Relaxed structures: VO2

Films of VO2 with (100) faces were cut to different thicknesses. Each has the bulk's composition, and bare surfaces. The in-plane lattice was held at the bulk's, and all atoms relaxed.

The (100) surface of VO2 (P42/mnm), 9.1 Å film, relaxed in PBEsol (VASP) (doubtful):
12
Lattice="2.7441 0 0 0 4.5713 0 0 0 21.708" pbc="T T F"
O 1.372 3.957 6.449
V 0 4.429 7.502
O 1.372 1 8.224
O 0 3.213 8.759
V 1.372 2.184 9.732
O 0 1.217 10.607
O 1.372 3.502 11.101
V 0 4.469 11.976
O 1.372 0.928 12.949
O 0 3.286 13.484
V 1.372 2.143 14.206
O 0 1.671 15.259
